Computed properties of BaPdGeSi2 (I4mm)

The starting structure is a calculated one from the Open Quantum Materials Database.

Method
The geometry is from r2SCAN (our DFT code, 500 eV cutoff) under symmetry constraints. Values from PBEsol (our DFT code) and the machine-learned potential MACE-MPA-0 follow a separate relaxation.

Computing times, on virtual CPUs of a shared AMD EPYC server
Method | k-points | One run
r2SCAN (our DFT code) | 9×9×9 | 63 s on 1 CPU
r2SCAN (VASP) | 9×9×9 | not given
PBEsol (our DFT code) | 9×9×9 | 46 s on 1 CPU
r2SCAN+rVV10 (VASP) | 9×9×9 | not given
HSE06 (our DFT code) | 9×9×9 | 2.1 min on 8 CPUs
HSE12s (our DFT code) | 9×9×9 | 2.3 min on 8 CPUs
MACE-MPA-0 | n/a | under 1 s on 1 CPU
One run is the wall time to compute the 5-atom cell from scratch, at fixed geometry with those k-points, plus any analysis of its bands, orbitals and charges, which differs between methods.

The density of states is a broadened average over interpolated bands, and can be 20% or more from the value at the Fermi level itself.

Properties
Property | Method and value
Formation energy (eV/atom) | r2SCAN gives −0.522, PBEsol gives −0.601, MACE-MPA-0 gives −0.511
Volume per atom (Å³) | r2SCAN gives 20.64, PBEsol gives 19.93, MACE-MPA-0 gives 21.02
Bulk modulus (GPa) | PBEsol gives 85, MACE-MPA-0 gives 78
Density of states at E_F (states/eV per atom) | r2SCAN gives 0.34, PBEsol gives 0.34
Shear modulus (GPa) | PBEsol gives 48, MACE-MPA-0 gives 38
Debye temperature from elasticity (K) | PBEsol gives 341, MACE-MPA-0 gives 306
Highest phonon at Γ (cm⁻¹) | PBEsol gives 294, MACE-MPA-0 gives 279

It has no band gap in r2SCAN. It has none in HSE06 or HSE12s either.

Stability
At 0 K, PBEsol finds no imaginary vibration at the zone centre.

Structure
The crystal is tetragonal (I4mm). Its primitive cell in extended XYZ format, in Å:
5
Lattice="-4.4521 0 0 0 4.4521 0 -2.2261 -2.2261 -5.2071" pbc="T T T"
Si -2.226 0 -2.629
Si -4.452 2.226 -2.629
Ge -4.452 0 -4.067
Pd -2.226 2.226 -1.598
Ba -2.226 2.226 -5.202